Co4STe3 (P4mm)

Co4STe3 was derived from Fe4STe3 (P4mm) by replacing Fe by Co.

VASP relaxed the cell in r2SCAN+rVV10, with PBE PAW potentials (S, Co, Te), a 500 eV cutoff, Gaussian smearing of 0.1 eV. That geometry also served for LDA (GPAW). A copy was also relaxed with rev-vdW-DF2 (VASP).

Computing times, on virtual CPUs of a shared Intel Xeon server
Method | k-points | One run
r2SCAN+rVV10 (VASP) | 11×11×3 | not given
rev-vdW-DF2 (VASP) | 11×11×3 | not given
LDA (GPAW) | 11×11×3 | 4.3 min on 2 CPUs
TM (VASP) | 11×11×3 | not given
TPSS (VASP) | 11×11×3 | not given
HSE06 (VASP) | 6×6×2 | not given
PBEsol+DMFT (w2dynamics) | 10×10×4 | not given
One run is the wall time to compute the 8-atom cell from scratch, at fixed geometry with those k-points, plus any analysis of its bands, orbitals and charges, which differs between methods. DMFT's k-points and times are for primitive cells, which can have fewer atoms, and one run covers its bands and all the iterations of its loop.

The properties listed below are for a state with no moment on Co. The formation energy's elemental references include the S8 molecule. The density of states is a broadened average over interpolated bands, and can be 20% or more from the value at the Fermi level itself.

Formation energy (eV/atom): r2SCAN+rVV10 gives −0.100, rev-vdW-DF2 gives −0.196
Volume per atom (Å³): r2SCAN+rVV10 gives 19.32, rev-vdW-DF2 gives 19.28
Density of states at E_F (states/eV per atom): r2SCAN+rVV10 gives 1.01, rev-vdW-DF2 gives 1.10, LDA gives 1.10

It has no band gap in r2SCAN+rVV10, and the states at the Fermi level are mainly Co d. Dynamical mean-field theory (PBEsol+DMFT in w2dynamics; U = 7.3 eV and J = 0.88 eV on Co d; a static U of 3 eV on S p and 2 eV on Te p) describes the paramagnet at 600 K. Such results depend on U and J, and some true Mott insulators stay metals. The paramagnet is a Fermi liquid. It has a mass enhancement of 1.4 and no large unscreened d moment.

Tetragonal, P4mm (No. 99), with a = 3.655 Å, c = 11.575 Å
S 1b (1/2, 1/2, 0.3767)
Co 2c (0, 1/2, 0.0035), 2c (0, 1/2, 0.4750)
Te 1a (0, 0, 0.1444), 1a (0, 0, 0.6206), 1b (1/2, 1/2, 0.8624)